Relaxed structures: SnSi3

One point defect at a time was put into SnSi3: Si vacancy (next to 4 Si); Sn vacancy. The perfect cell has 32 atoms. Its lattice was held, and the atoms relaxed.

A neutral Si vacancy (next to 4 Si) in SnSi3 (Pmn21), 32-atom cell, relaxed in r2SCAN (VASP):
31
Lattice="-8.0736 0 -5.7134 8.0736 0 -5.7134 0 -8.0979 -5.7134" pbc="T T T"
Si 0.006 -7.203 -14.245
Si 0.016 -5.259 -12.925
Sn -2.062 -5.183 -11.403
Sn 2.018 -5.296 -11.33
Si -2.286 -2.962 -10.072
Si 2.018 -2.953 -10.085
Si -6.055 -7.162 -9.852
Si 2.018 -7.465 -9.812
Si -2.009 -7.285 -9.836
Si 6.046 -7.285 -9.836
Sn -0.124 -3.038 -8.575
Sn 4.16 -3.038 -8.575
Si 0.006 -7.282 -8.5
Si 4.03 -7.282 -8.5
Si -4.043 -7.203 -8.531
Sn -4.479 -3.03 -8.516
Si 0.041 -5.27 -7.262
Si 3.996 -5.27 -7.262
Si -4.053 -5.259 -7.212
Si -0.004 -0.943 -7.016
Si 4.041 -0.943 -7.016
Si -4.043 -0.962 -6.932
Si 2.018 -1.084 -5.758
Sn -1.975 -5.183 -5.69
Si -1.978 -1.006 -5.654
Si 6.014 -1.006 -5.654
Sn 2.018 -4.907 -5.632
Si -6.055 -0.928 -5.625
Si -1.751 -2.962 -4.358
Sn 0.442 -3.03 -2.803
Si 0.006 -0.962 -1.219

A neutral Si vacancy (next to 4 Si) in SnSi3 (Pmn21), 32-atom cell, relaxed in PBEsol (VASP):
31
Lattice="-8.0592 0 -5.7011 8.0592 0 -5.7011 0 -8.077 -5.7011" pbc="T T T"
Si 0.012 -7.195 -14.218
Si 0.023 -5.239 -12.917
Sn -2.054 -5.172 -11.39
Sn 2.015 -5.284 -11.308
Si -2.265 -2.957 -10.055
Si 2.015 -2.948 -10.066
Si 2.015 -7.438 -9.788
Si -2.006 -7.264 -9.812
Si 6.035 -7.264 -9.812
Si -6.044 -7.155 -9.84
Si 0.01 -7.255 -8.481
Si 4.019 -7.255 -8.481
Si -4.041 -7.195 -8.517
Sn -4.475 -3.017 -8.548
Sn -0.117 -3.027 -8.544
Sn 4.146 -3.027 -8.544
Si 0.067 -5.251 -7.225
Si 3.962 -5.251 -7.225
Si -4.053 -5.239 -7.216
Si 0.01 -0.941 -6.98
Si 4.02 -0.941 -6.98
Si -4.036 -0.964 -6.929
Sn -1.975 -5.172 -5.689
Si 2.015 -1.12 -5.69
Si -1.978 -1.001 -5.649
Si 6.007 -1.001 -5.649
Si -6.044 -0.934 -5.628
Sn 2.015 -4.86 -5.546
Si -1.765 -2.957 -4.354
Sn 0.445 -3.017 -2.847
Si 0.007 -0.964 -1.228

A neutral Sn vacancy in SnSi3 (Pmn21), 32-atom cell, spin-polarized, relaxed in PBEsol (VASP):
31
Lattice="-8.0592 0 -5.7011 8.0592 0 -5.7011 0 -8.077 -5.7011" pbc="T T T"
Si 0 -7.016 -14.227
Si 0 -4.864 -13.175
Sn -1.924 -5.138 -11.445
Sn 1.924 -5.138 -11.445
Si -2.157 -2.93 -10.075
Si 2.157 -2.93 -10.075
Si -2.021 -7.256 -9.881
Si 2.021 -7.256 -9.881
Si -6.048 -7.173 -9.831
Si 6.048 -7.173 -9.831
Si 0 -7.286 -8.602
Sn -4.379 -2.958 -8.601
Sn 0 -2.963 -8.552
Sn 4.379 -2.958 -8.601
Si -4.019 -7.157 -8.509
Si 4.019 -7.157 -8.509
Si 0 -5.298 -7.314
Si -4.057 -5.155 -7.242
Si 4.057 -5.155 -7.242
Si -4.034 -0.919 -6.984
Si 4.034 -0.919 -6.984
Si 0 -0.795 -7.048
Sn -1.97 -5.075 -5.692
Sn 1.97 -5.075 -5.692
Si -1.954 -1.003 -5.696
Si 1.954 -1.003 -5.696
Si -6.022 -0.944 -5.649
Si 6.022 -0.944 -5.649
Si -1.335 -2.898 -4.334
Si 1.335 -2.898 -4.334
Si 0 -0.854 -1.203
